Monoclinic Nb4Te5S from first principles

This crystal was built from Nb2Te3 (C2/m) by replacing 16.7% of the Te by S in an ordered pattern.

Method
The geometry is from PBEsol (GPAW, 450 eV cutoff) under symmetry constraints. Single-point runs followed with r2SCAN (VASP) and SCAN+rVV10 (VASP). Values from the machine-learned potential MACE-MPA-0 follow a separate relaxation.

Computing times, on virtual CPUs of a shared Intel Xeon server
Method | k-points | One run
PBEsol (GPAW) | 9×9×9 | 11 min on 8 CPUs
r2SCAN (VASP) | 9×9×9 | not given
SCAN+rVV10 (VASP) | 9×9×9 | not given
MACE-MPA-0 | n/a | under 1 s on 1 CPU
One run is the wall time to compute the 10-atom cell from scratch, at fixed geometry with those k-points, plus any analysis of its bands, orbitals and charges, which differs between methods.

The formation energy's elemental references include the S8 molecule. SCAN+rVV10 is the meta-GGA SCAN with nonlocal correlation for dispersion forces. The density of states is a broadened average over interpolated bands, and can be 20% or more from the value at the Fermi level itself.

Structure
data_Nb4Te5S
_symmetry_space_group_name_H-M 'Cm'
_symmetry_Int_Tables_number 8
_cell_length_a 15.278
_cell_length_b 3.518
_cell_length_c 10.311
_cell_angle_alpha 90
_cell_angle_beta 120.08
_cell_angle_gamma 90
loop_
_atom_site_label
_atom_site_fract_x
_atom_site_fract_y
_atom_site_fract_z
Nb1 0.8493 0 0.6271
Nb2 0.1991 0 0.4031
Nb3 0.7349 0 0.8713
Nb4 0.2432 0 0.1138
S1 0.8614 0 0.1372
Te1 0.0819 0 0.8199
Te2 0.646 0 0.5544
Te3 0.3892 0 0.4492
Te4 0.6161 0 0.1623
Te5 0.379 0 0.8618

Stability
At 0 K, MACE-MPA-0 finds no imaginary vibration in a supercell of 80 atoms.

Properties
Property | Method and value
Formation energy (eV/atom) | PBEsol gives −0.558, MACE-MPA-0 gives −0.553
Volume per atom (Å³) | PBEsol gives 23.98, MACE-MPA-0 gives 25.25
Bulk modulus (GPa) | MACE-MPA-0 gives 44
Density of states within 0.4 eV of E_F (states/eV per atom) | PBEsol gives 0.52, r2SCAN gives 0.46, SCAN+rVV10 gives 0.46

It has no band gap in PBEsol, and the states at the Fermi level are mainly Nb d.